Relaxed structures: SnPtS4

In a sheet of SnPtS4, a fraction x of the S atoms was replaced by Se. Every composition used one cell of 12 atoms with 8 of these sites, and the atoms and the in-plane lattice relaxed.

A sheet of Sn2Pt2Se3S5, relaxed in PBEsol (GPAW):
12
Lattice="6.2925 3.6464 0 -6.2925 3.6464 0 0 0 15.8879" pbc="T T F"
Se -4.325 3.646 6.419
Se 1.97 3.646 6.398
S -0.919 1.828 6.697
S -0.919 5.465 6.697
Pt 6.278 3.646 7.947
Sn 3.155 1.835 7.967
Pt -0.001 3.646 7.952
Sn 3.155 5.458 7.967
S 0.911 1.824 9.204
S 0.911 5.469 9.204
S 4.332 3.646 9.351
Se -1.963 3.646 9.524

A sheet of Sn2Pt2Se7S, relaxed in PBEsol (GPAW):
12
Lattice="6.4439 3.7313 0 -6.4439 3.7313 0 0 0 15.9675" pbc="T T F"
Se -4.435 3.727 6.479
Se 2.008 3.735 6.479
Se -0.932 1.866 6.648
Se -0.944 5.597 6.587
Sn 3.219 1.866 7.989
Pt 0.009 3.751 7.991
Sn 3.199 5.597 8.023
Pt 0.009 7.442 7.991
S 0.927 5.597 9.23
Se 0.936 1.866 9.378
Se -1.998 3.745 9.506
Se 4.446 3.718 9.506
